Relaxed structures: Au2InSnBi2

The amount of As in Au2InSnBi2 was varied, by putting it in place of one Bi atom (site 1 of 2) in cells of 24 and 12 atoms. In each cell the atoms and the lattice relaxed.

Au2InSnBi2 (R3m), relaxed in revPBE (SIESTA):
{"group": "R3m", "cell": {"a": 4.868, "c": 25.198}, "sites": [["Au", "3a", 0, 0, 0.5006], ["Au", "3a", 0, 0, 0.9992], ["Bi", "3a", 0, 0, 0.1202], ["Bi", "3a", 0, 0, 0.88], ["In", "3a", 0, 0, 0.6251], ["Sn", "3a", 0, 0, 0.3749]]}

As substituting for Bi (site 1 of 2) in Au2InSnBi2 (R3m), 12.5% As, relaxed in PBEsol (VASP):
{"group": "R3m", "cell": {"a": 9.379, "c": 24.287}, "sites": [["As", "3a", 0, 0, 0.1205], ["Au", "3a", 0, 0, 0.0046], ["Au", "3a", 0, 0, 0.5056], ["Au", "9b", 0.1672, 0.3343, 0.3333], ["Au", "9b", 0.1744, 0.3489, 0.8279], ["Bi", "3a", 0, 0, 0.8798], ["Bi", "9b", 0.0031, 0.5016, 0.1217], ["Bi", "9b", 0.0071, 0.5035, 0.88], ["In", "3a", 0, 0, 0.6266], ["In", "9b", 0.0036, 0.5018, 0.6255], ["Sn", "3a", 0, 0, 0.3733], ["Sn", "9b", 0.1683, 0.3365, 0.7081]]}

As substituting for Bi (site 1 of 2) in Au2InSnBi2 (R3m), 12.5% As, relaxed in revPBE (SIESTA):
{"group": "R3m", "cell": {"a": 9.678, "c": 25.024}, "sites": [["As", "3a", 0, 0, 0.8816], ["Au", "3a", 0, 0, 0.495], ["Au", "3a", 0, 0, 0.9969], ["Au", "9b", 0.0006, 0.5003, 0.0003], ["Au", "9b", 0.0138, 0.5069, 0.5041], ["Bi", "3a", 0, 0, 0.1201], ["Bi", "9b", 0.1681, 0.3361, 0.2125], ["Bi", "9b", 0.1696, 0.3392, 0.4533], ["In", "3a", 0, 0, 0.3736], ["In", "9b", 0.168, 0.3359, 0.7089], ["Sn", "3a", 0, 0, 0.625], ["Sn", "9b", 0.0047, 0.5023, 0.6236]]}

As substituting for Bi (site 1 of 2) in Au2InSnBi2 (R3m), 25% As, relaxed in PBEsol (VASP):
12
Lattice="-2.3361 4.0463 0 2.3361 4.0463 0 2.3361 1.3488 -15.9929" pbc="T T T"
Sn 2.336 4.046 -15.098
Bi 0 5.395 -13.102
Au 2.336 4.046 -11.92
Bi 2.336 6.744 -10.77
In 2.336 4.046 -8.847
Au 0 2.698 -7.815
Sn 0 5.395 -6.915
As 0 2.698 -5.079
Au 0 5.395 -4.145
Bi 2.336 4.046 -3.052
In 0 5.395 -1.116
Au 2.336 4.046 -0.101

As substituting for Bi (site 1 of 2) in Au2InSnBi2 (R3m), 25% As, relaxed in revPBE (SIESTA):
12
Lattice="-2.4097 4.1737 0 2.4097 4.1737 0 2.4097 1.3912 -16.4875" pbc="T T T"
Sn 2.41 4.174 -15.53
Bi 0 5.565 -13.519
Au 2.41 4.174 -12.291
Bi 2.41 6.956 -11.111
In 2.41 4.174 -9.138
Au 0 2.782 -8.08
Sn 0 5.565 -7.102
As 0 2.782 -5.267
Au 0 5.565 -4.248
Bi 2.41 4.174 -3.136
In 0 5.565 -1.151
Au 2.41 4.174 -0.108
